Relaxed structures: WSSe

In WSSe, one Se atom in 8 was replaced by Cl, Br or Sb. All runs used one cell of 24 atoms, in which the atoms and the lattice relaxed.

Cl substituting for Se in WSSe (P63mc), 1 in 8, relaxed in PBE+D3(BJ) (GPAW):
{"group": "P3m1", "cell": {"a": 6.395, "c": 12.474}, "sites": [["Cl", "1a", 0, 0, 0.3896], ["S", "1a", 0, 0, 0.1126], ["S", "1c", "2/3", "1/3", 0.6207], ["S", "3d", 0.0073, 0.5036, 0.1238], ["S", "3d", 0.1667, 0.3334, 0.621], ["Se", "1c", "2/3", "1/3", 0.8838], ["Se", "3d", 0.0006, 0.5003, 0.383], ["Se", "3d", 0.1668, 0.3335, 0.8834], ["W", "1a", 0, 0, 0.745], ["W", "1c", "2/3", "1/3", 0.2448], ["W", "3d", 0.1575, 0.3151, 0.2452], ["W", "3d", 0.5001, 0.0002, 0.7449]]}

Br substituting for Se in WSSe (P63mc), 1 in 8, relaxed in PBE+D3(BJ) (GPAW) (doubtful):
{"group": "P3m1", "cell": {"a": 6.412, "c": 12.501}, "sites": [["Br", "1a", 0, 0, 0.3986], ["S", "1a", 0, 0, 0.1147], ["S", "1c", "2/3", "1/3", 0.6214], ["S", "3d", 0.0058, 0.5029, 0.1218], ["S", "3d", 0.167, 0.334, 0.6221], ["Se", "1c", "2/3", "1/3", 0.8839], ["Se", "3d", 0.0003, 0.5002, 0.3812], ["Se", "3d", 0.1666, 0.3332, 0.8834], ["W", "1a", 0, 0, 0.7454], ["W", "1c", "2/3", "1/3", 0.2435], ["W", "3d", 0.1605, 0.321, 0.2435], ["W", "3d", 0.5003, 0.0006, 0.7455]]}

Sb substituting for Se in WSSe (P63mc), 1 in 8, spin-polarized, relaxed in PBE+D3(BJ) (GPAW):
{"group": "P3m1", "cell": {"a": 6.437, "c": 12.515}, "sites": [["S", "1a", 0, 0, 0.1173], ["S", "1c", "2/3", "1/3", 0.6242], ["S", "3d", 0.1671, 0.3342, 0.6249], ["S", "3d", 0.5002, 0.0003, 0.118], ["Sb", "1a", 0, 0, 0.4054], ["Se", "1c", "2/3", "1/3", 0.8852], ["Se", "3d", 0.1666, 0.3331, 0.885], ["Se", "3d", 0.5002, 0.0005, 0.3779], ["W", "1a", 0, 0, 0.7475], ["W", "1c", "2/3", "1/3", 0.2409], ["W", "3d", 0.1652, 0.3304, 0.2397], ["W", "3d", 0.5002, 0.0004, 0.7477]]}
